Magnetic moments of ZnCo2Mn2O8 (C2)

The starting structure is that of Zn3V2O8 (Cmce), with V replaced by Mn, and the Zn on one of its sites replaced by Co.

Method
VASP relaxed the atoms and the lattice in PBE+U, with PBE PAW potentials (O, Mn_pv, Co, Zn), a 520 eV cutoff, Gaussian smearing of 0.05 eV, U = 3.9 eV on Mn d, U = 3.32 eV on Co d and 5×5×3 k-points along the computed cell's own vectors. r2SCAN was run once at that geometry, with no U, from the same starting spins. The spins are collinear and spin–orbit coupling is left out, so no moment has an orbital part. An atom's moment is the part within a sphere round it, so the atoms' moments needn't add up to the cell's. In a test, such moments on V to Ni lay typically 0.2 to 0.4 μB from measured ordered moments. In a test, a search of spin orders like the one below ended with antiparallel spins for three in four known antiferromagnets, and with parallel ones for seven in eight ferromagnets.

Computing times, on virtual CPUs of a shared server
Method | k-points | Work | Runs | Total CPU time
PBE+U (VASP) | 5×5×3 | 1 cell of 26 atoms, relaxed | 54 | 66 h
r2SCAN (VASP) | 5×5×3 | 1 cell of 26 atoms, fixed geometry | 1 | 3.3 h
A total includes any relaxation, mostly from another method's geometry, and further runs for band edges, spin states, other properties or references, whose cells and meshes can differ.

The atoms moved far, or the cell changed much in shape, as it relaxed. So its bonds may not be those of the starting structure. The PBE+U formation energy is against the pure elements, each relaxed by the same method but with no U on Mn or Co. It includes the fitted corrections of Wang et al. (2021) that the Materials Project uses: −0.687 eV for each O, −1.668 eV for each Mn and −1.638 eV for each Co. In a test on known compounds, such values lay typically 0.05 eV per atom from measured enthalpies, and over 0.18 in one case of ten. It doesn't show whether the crystal is stable against other compounds.

Structure
The crystal is monoclinic (C2). Its 26-atom cell in extended XYZ format, in Å:
26
Lattice="2.873 -6.2489 -0.0072 2.873 6.2489 -0.0072 -0.0207 0 8.2255" pbc="T T T"
O 1.4 1.789 0.144
O 1.361 -1.812 8.087
O 1.481 -1.812 4.244
O 1.463 1.789 3.962
O 4.329 -1.829 8.04
O 4.351 1.815 0.133
O 4.257 1.815 3.959
O 4.259 -1.829 4.276
O 2.895 -5.798 1.895
O 2.841 5.827 6.268
O 2.837 2.938 1.96
O 2.862 -2.942 6.124
O 2.853 3.307 6.2
O 2.899 -3.311 2.138
O 2.84 0.451 2.204
O 2.874 -0.422 6.056
Mn 2.862 -3.065 0.039
Mn 2.858 3.056 8.172
Mn 2.856 -3.193 4.152
Mn 2.874 3.184 4.06
Co 4.304 1.657 2.046
Co 4.294 -1.614 6.158
Co 1.421 -1.649 6.166
Co 1.431 1.605 2.053
Zn 0.041 0.021 8.189
Zn 2.8 0.021 4.142

Spin moments in μB, in the same order of atoms:
PBE+U: −0.06 −0.09 −0.09 −0.06 −0.08 −0.09 −0.09 −0.08 −0.10 −0.05 −0.04 −0.07 −0.07 −0.04 −0.10 −0.05 3.78 3.49 3.49 3.78 0.01 1.19 0.01 −0.78 0.00 0.00
r2SCAN: −0.02 −0.03 −0.03 −0.02 −0.02 −0.03 −0.03 −0.02 −0.14 0.02 0.00 −0.01 −0.01 0.00 −0.14 0.02 3.58 3.28 3.28 3.58 −0.10 0.90 0.08 −0.47 0.00 0.00

Results
Property | Method and value
Net spin moment of the 26-atom cell | PBE+U gives 14.00 μB, r2SCAN gives 14.00 μB
Formation energy | PBE+U gives −1.547 eV/atom
Volume | PBE+U gives 11.36 Å³ per atom

In PBE+U the state given has antiparallel spins that don't cancel, and a gap at the computed k-points. Its spins started with sizes of 5 μB on Mn and 0.6 μB on Co. The crystal was first relaxed from a start with parallel spins, and two other patterns of signs were then tried at that geometry. The lower lay 16 meV per atom of Co or Mn below the first state, so it was relaxed in its turn and is the one given. The first had parallel spins, with a net moment of 16.00 μB for this cell. An order that wasn't tried may lie lower. The same was done from high starting moments on Co, which ended 188 meV per atom higher, with up to 2.2 μB on Co. The relaxation kept the symmetry of the atoms and their starting spins. Any distortions of under 0.02 Å were then averaged out. The crystal started in the space group Cmce and ended in C2. That change may belong to this one state at 0 K, and need not be seen in a sample.